Monoclinic Mn2PF from first principles

This crystal was derived from Mn2PCl (R3m; itself made from ZnTe by substitution) by replacing Cl by F.

Method
Structure relaxed by PBE in the program GPAW.

Computing times, on virtual CPUs of a shared Intel Xeon (Granite Rapids) server
Method | k-points | One run
PBE (GPAW) | 10×5×6 | 2.7 min on 8 CPUs
HSE06 (our DFT code) | 6×3×3 | not given
One run is the wall time to compute the 8-atom cell from scratch, at fixed geometry with those k-points, plus any analysis of its bands, orbitals and charges, which differs between methods.

To within 0.02 Å, the relaxed crystal has the higher symmetry Cm. A machine-learned potential finds that this structure, once disturbed, distorts and gains at least 43 meV per atom. In a test of crystals so near a higher symmetry, about one in twenty had stopped over 1 meV per atom short of its minimum. The density of states is a broadened average over interpolated bands, and can be 20% or more from the value at the Fermi level itself. The formation energy's elemental references include antiferromagnetic fcc Mn and orthorhombic P. Bulk Mn2PF was computed with one antiparallel order, which can lower its symmetry. At its relaxed geometry under PBE, the parallel order ends about 250 meV per magnetic atom higher, and no other order was tried.

Properties
Method | Formation energy (eV/atom) | Volume per atom (Å³) | Density of states within 0.4 eV of E_F (states/eV per atom)
PBE | −0.833 | 16.32 | 0.35

It has no band gap in PBE, and the states at the Fermi level are mainly Mn d.

Structure
{"space_group": "Pm (No. 6)", "abc_angstrom": [5.631, 3.323, 7.002], "angles": [90, 95.05, 90], "sites": [["P", "1b", 0.9344, 0.5, 0.9952], ["F", "1a", 0.4069, 0, 0.7607], ["Mn", "1b", 0.1406, 0.5, 0.7066], ["Mn", "1a", 0.7681, 0, 0.788], ["P", "1a", 0.9345, 0, 0.4952], ["F", "1b", 0.4069, 0.5, 0.2601], ["Mn", "1a", 0.1406, 0, 0.2063], ["Mn", "1b", 0.7681, 0.5, 0.288]]}